Crystal record: Cu3Fe3MoO8 (R-3m)

The starting structure is that of Cu6InO8 (R-3m), with the Cu on one of its sites replaced by Fe, and In replaced by Mo.

Method
VASP relaxed the atoms and the lattice in PBE+U, with PBE PAW potentials (O, Fe_pv, Cu, Mo_pv), a 520 eV cutoff, Gaussian smearing of 0.05 eV, U = 5.3 eV on Fe d, U = 4.38 eV on Mo d and 4×4×4 k-points along the computed cell's own vectors. r2SCAN was run once at that geometry, with no U, from the same starting spins. The spins are collinear and spin–orbit coupling is left out, so no moment has an orbital part. An atom's moment is the part within a sphere round it, so the atoms' moments needn't add up to the cell's. In a test, such moments on V to Ni lay typically 0.2 to 0.4 μB from measured ordered moments. In a test, a search of spin orders like the one below ended with antiparallel spins for three in four known antiferromagnets, and with parallel ones for seven in eight ferromagnets.

Computing times, on virtual CPUs of a shared Intel Xeon server
Method | k-points | Work | Runs | Total CPU time
PBE+U (VASP) | 4×4×4 | 1 cell of 15 atoms, relaxed | 5 | 4.5 h
r2SCAN (VASP) | 4×4×4 | 1 cell of 15 atoms, fixed geometry | 1 | 45 min
A total includes any relaxation, mostly from another method's geometry, and further runs for band edges, spin states, other properties or references, whose cells and meshes can differ.

In a metal, r2SCAN tends to overstate moments. The PBE+U formation energy is against the pure elements, each relaxed by the same method but with no U on Fe or Mo. It includes the fitted corrections of Wang et al. (2021) that the Materials Project uses: −0.687 eV for each O, −2.256 eV for each Fe and −3.202 eV for each Mo. In a test on known compounds, such values lay typically 0.05 eV per atom from measured enthalpies, and over 0.18 in one case of ten. It doesn't show whether the crystal is stable against other compounds.

Structure
The crystal is trigonal (R-3m). Its 15-atom cell in JSON:
{"lattice_angstrom": [[3.3215, 1.9177, 5.3935], [-3.3215, 1.9177, 5.3935], [0.0, -3.8353, 5.3935]], "species": ["O", "O", "O", "O", "O", "O", "O", "O", "Fe", "Fe", "Fe", "Cu", "Cu", "Cu", "Mo"], "fractional": [[0.8682, 0.8682, 0.4069], [0.8682, 0.4069, 0.8682], [0.8607, 0.8607, 0.8607], [0.1318, 0.5931, 0.1318], [0.4069, 0.8682, 0.8682], [0.5931, 0.1318, 0.1318], [0.1318, 0.1318, 0.5931], [0.1393, 0.1393, 0.1393], [0.5, 0.0, 0.5], [0.5, 0.5, 0.0], [0.0, 0.5, 0.5], [0.5, 0.0, 0.0], [0.0, 0.5, 0.0], [0.0, 0.0, 0.5], [0.0, 0.0, 0.0]]}

Spin moments in μB, in the same order of atoms:
PBE+U: 0.02 0.02 −0.10 0.02 0.02 0.02 0.02 −0.10 3.72 3.72 3.72 −0.14 −0.14 −0.14 2.10
r2SCAN: 0.12 0.12 0.03 0.12 0.12 0.12 0.12 0.03 3.60 3.60 3.60 0.18 0.18 0.18 1.93

Results
Net spin moment of the 15-atom cell: PBE+U gives 12.97 μB, r2SCAN gives 14.30 μB
Formation energy: PBE+U gives −1.318 eV/atom
Volume: PBE+U gives 13.74 Å³ per atom

In PBE+U the state given has parallel spins, and no gap or one of under 0.1 eV. Its spins started with sizes of 5 μB on Fe, 1 μB on Cu and 1 μB on Mo. The crystal was first relaxed from a start with parallel spins, and two other patterns of signs were then tried at that geometry. The first state is the one given. The nearest other had antiparallel spins that don't cancel, with a net moment of 1.83 μB for this cell, and lay within 1 meV per atom of Fe or Mo of it, above or below. So small a difference leaves the true order open. The relaxation kept the symmetry of the atoms and their starting spins. Any distortions of under 0.02 Å were then averaged out. r2SCAN reached another spin state than PBE+U did.